Computed properties of Sr2ZrCP4 (C2/m)

This crystal was modelled from Sr2ZrCN4 (C2/m; itself made from SrZrN2 by substitution) by replacing N by P.

Structure relaxed by PBE in the program VASP.

Computing times, on virtual CPUs of a shared server
Method | k-points | One run
PBE (VASP) | 12×12×6 | 2.6 min on 16 CPUs
One run is the wall time to compute the 8-atom cell from scratch, at fixed geometry with those k-points, plus any analysis of its bands, orbitals and charges, which differs between methods.

A machine-learned potential finds that this structure, once disturbed, distorts and gains at least 514 meV per atom. The density of states is a broadened average over interpolated bands, and can be 20% or more from the value at the Fermi level itself. The formation energy's elemental references include diamond-cubic C and orthorhombic P.

The crystal is monoclinic (C2/m). Its primitive cell in POSCAR format:
Sr2ZrCP4
1.0
6.2413 -1.887 0.2391
6.2413 1.887 0.2391
-0.7375 0 7.5124
C P Sr Zr
1 4 2 1
Direct
0 0 0.5
0.8688 0.8688 0.0574
0.1312 0.1312 0.9426
0.4526 0.4526 0.6153
0.5474 0.5474 0.3847
0.7345 0.7345 0.7201
0.2655 0.2655 0.2799
0.5 0.5 0

Method | Formation energy (eV/atom) | Volume per atom (Å³) | Density of states at E_F (states/eV per atom)
PBE | −0.112 | 22.20 | 0.29

It has no band gap in PBE. Local-orbital PBE in the program CP2K has no result, as its relaxation didn't settle in 14 steps. The machine-learned potential PET-MAD-S 1.6 has no result, as it relaxes the crystal to another structure.